Relaxed structures: Ag2CdGeSeTe3

Films of Ag2CdGeSeTe3 with (010) faces were cut to different thicknesses. Each has the bulk's composition, and bare surfaces. Indices refer to the conventional cell of the ordered crystal (Cm). On the tetragonal axes of the simpler crystal in which Se and Te aren't told apart, (010) is of the type {110}. The in-plane lattice was held at the bulk's, and all atoms relaxed.

Ag2CdGeSeTe3 (Cm), relaxed in HSE06 (VASP):
{"group": "Cm", "cell": {"a": 8.772, "b": 8.897, "c": 7.656, "beta": 124.22}, "sites": [["Ag", "4b", 0.0004, 0.2363, 0.9985], ["Cd", "2a", 0.0123, 0.5, 0.517], ["Ge", "2a", 0.4976, 0.5, 0.5172], ["Se", "2a", 0.389, 0.5, 0.7434], ["Te", "2a", 0.3579, 0, 0.7656], ["Te", "4b", 0.382, 0.2677, 0.2678]]}

The (010) surface of Ag2CdGeSeTe3 (Cm), 4.4 Å film, relaxed in HSE06 (VASP):
8
Lattice="7.7472 -0.0777 0 -2.6189 7.1951 0 0 0 17.1745" pbc="T T F"
Te 2.342 5.621 6.496
Ag 3.164 3.139 7.184
Te 1.416 0.462 8.587
Se 4.826 1.715 8.587
Cd 4.311 5.99 8.587
Ge 1.203 6.732 8.587
Ag 3.164 3.139 9.99
Te 2.342 5.621 10.679

The (010) surface of Ag2CdGeSeTe3 (Cm), 4.4 Å film, relaxed in PBEsol (GPAW):
8
Lattice="7.5871 -0.0073 0 -2.5005 7.0832 0 0 0 17.1745" pbc="T T F"
Te 2.306 5.566 6.461
Ag 3.25 3.224 7.222
Te 1.284 0.474 8.587
Se 4.765 1.711 8.587
Cd 4.253 5.833 8.587
Ge 1.176 6.627 8.587
Ag 3.25 3.224 9.952
Te 2.306 5.566 10.713

The (010) surface of Ag2CdGeSeTe3 (Cm), 4.4 Å film, relaxed in r2SCAN (VASP):
8
Lattice="7.7069 -0.0471 0 -2.5771 7.176 0 0 0 17.1745" pbc="T T F"
Te 2.304 5.632 6.46
Ag 3.257 3.243 7.21
Te 1.34 0.415 8.587
Se 4.816 1.73 8.587
Cd 4.308 5.846 8.587
Ge 1.191 6.727 8.587
Ag 3.257 3.243 9.965
Te 2.304 5.632 10.715

The (010) surface of Ag2CdGeSeTe3 (Cm), 8.8 Å film, relaxed in HSE06 (VASP):
16
Lattice="7.7472 -0.0777 0 -2.6189 7.1951 0 0 0 21.5949" pbc="T T F"
Te 2.577 6.555 6.36
Ag 3.005 4.128 7.266
Te -1.332 6.425 8.11
Ge 1.223 7.06 8.428
Se 3.751 2.312 8.846
Cd 6.022 3.771 9.125
Ag 5.082 6.826 10.496
Te 2.386 6.094 10.57
Te -0.178 2.535 11.025
Ag 2.518 3.268 11.099
Cd 3.458 0.213 12.47
Se -1.432 5.949 12.749
Ge 6.406 3.424 13.167
Te 3.851 2.789 13.485
Ag 0.441 0.57 14.329
Te 0.013 2.997 15.235

The (010) surface of Ag2CdGeSeTe3 (Cm), 8.8 Å film, relaxed in PBEsol (GPAW):
16
Lattice="7.5871 -0.0073 0 -2.5005 7.0832 0 0 0 21.5949" pbc="T T F"
Te 2.829 6.535 6.538
Ag 3.203 4.19 7.556
Te -1.34 6.391 8.001
Ge 1.241 6.929 8.5
Se 3.65 2.286 9.06
Cd 5.809 3.92 9.191
Ag 4.92 6.667 10.364
Te 2.321 5.928 10.691
Te -0.222 2.39 10.903
Ag 2.376 3.129 11.231
Cd 3.266 0.382 12.404
Se -1.393 5.831 12.535
Ge 6.285 3.384 13.095
Te 3.704 2.846 13.594
Ag 0.66 0.652 14.039
Te 0.285 2.997 15.057

The (010) surface of Ag2CdGeSeTe3 (Cm), 8.8 Å film, relaxed in r2SCAN (VASP):
16
Lattice="7.7069 -0.0471 0 -2.5771 7.176 0 0 0 21.5949" pbc="T T F"
Te 2.683 6.584 6.416
Ag 3.112 4.201 7.408
Te -1.31 6.446 8.039
Ge 1.255 7.049 8.459
Se 3.717 2.318 8.942
Cd 5.943 3.872 9.149
Ag 5.018 6.719 10.403
Te 2.348 6.021 10.628
Te -0.217 2.456 10.967
Ag 2.453 3.154 11.192
Cd 3.379 0.307 12.445
Se -1.425 5.93 12.653
Ge 6.397 3.438 13.136
Te 3.832 2.834 13.555
Ag 0.547 0.636 14.187
Te 0.118 3.019 15.179

The (010) surface of Ag2CdGeSeTe3 (Cm), 13.3 Å film, relaxed in HSE06 (VASP):
24
Lattice="7.7472 -0.0777 0 -2.6189 7.1951 0 0 0 26.0152" pbc="T T F"
Te 2.51 6.614 6.347
Ag 2.947 4.164 7.133
Te -1.329 6.499 8.224
Ge 1.235 7.117 8.463
Se 3.825 2.386 8.66
Cd 6.064 3.794 9.091
Te 2.418 6.278 10.636
Ag 2.505 3.521 10.679
Ag 5.194 6.794 10.684
Te -0.095 2.564 10.971
Te 3.885 2.787 13.008
Ge 6.4 3.508 13.008
Se -1.454 5.996 13.008
Cd 1.068 7.086 13.008
Te -0.095 2.564 15.044
Ag 2.505 3.521 15.336
Ag 5.194 6.794 15.331
Te 2.418 6.278 15.379
Cd 6.064 3.794 16.924
Se 3.825 2.386 17.355
Ge 1.235 7.117 17.552
Te -1.329 6.499 17.791
Ag 2.947 4.164 18.882
Te 2.51 6.614 19.668

The (010) surface of Ag2CdGeSeTe3 (Cm), 13.3 Å film, relaxed in PBEsol (GPAW):
24
Lattice="7.5871 -0.0073 0 -2.5005 7.0832 0 0 0 26.0152" pbc="T T F"
Te 2.796 6.659 6.505
Ag 3.164 4.266 7.345
Te -1.297 6.443 8.199
Ge 1.296 7.023 8.523
Se 3.719 2.394 8.827
Cd 5.883 3.888 9.188
Te 2.438 6.161 10.719
Ag 5.152 6.642 10.666
Ag 2.328 3.471 10.751
Te -0.137 2.42 10.939
Te 3.716 2.775 13.008
Ge 6.251 3.469 13.008
Se -1.429 5.931 13.008
Cd 1.049 7.016 13.008
Te -0.137 2.42 15.076
Ag 2.328 3.471 15.265
Te 2.438 6.161 15.297
Ag 5.152 6.642 15.349
Cd 5.883 3.888 16.827
Se 3.719 2.394 17.188
Ge 1.296 7.023 17.492
Te -1.297 6.443 17.816
Ag 3.164 4.266 18.671
Te 2.796 6.659 19.51

The (010) surface of Ag2CdGeSeTe3 (Cm), 13.3 Å film, relaxed in r2SCAN (VASP):
24
Lattice="7.7069 -0.0471 0 -2.5771 7.176 0 0 0 26.0152" pbc="T T F"
Te 2.603 6.651 6.373
Ag 3.015 4.241 7.244
Te -1.304 6.511 8.189
Ge 1.274 7.126 8.472
Se 3.818 2.409 8.714
Cd 6.029 3.868 9.136
Ag 2.436 3.509 10.687
Te 2.426 6.252 10.661
Ag 5.2 6.705 10.654
Te -0.105 2.493 10.956
Te 3.836 2.814 13.008
Ge 6.375 3.503 13.008
Se -1.447 5.981 13.008
Cd 1.056 7.107 13.008
Te -0.105 2.493 15.059
Ag 2.436 3.509 15.329
Te 2.426 6.252 15.354
Ag 5.2 6.705 15.361
Cd 6.029 3.868 16.879
Se 3.818 2.409 17.301
Ge 1.274 7.126 17.543
Te -1.304 6.511 17.826
Ag 3.015 4.241 18.771
Te 2.603 6.651 19.643
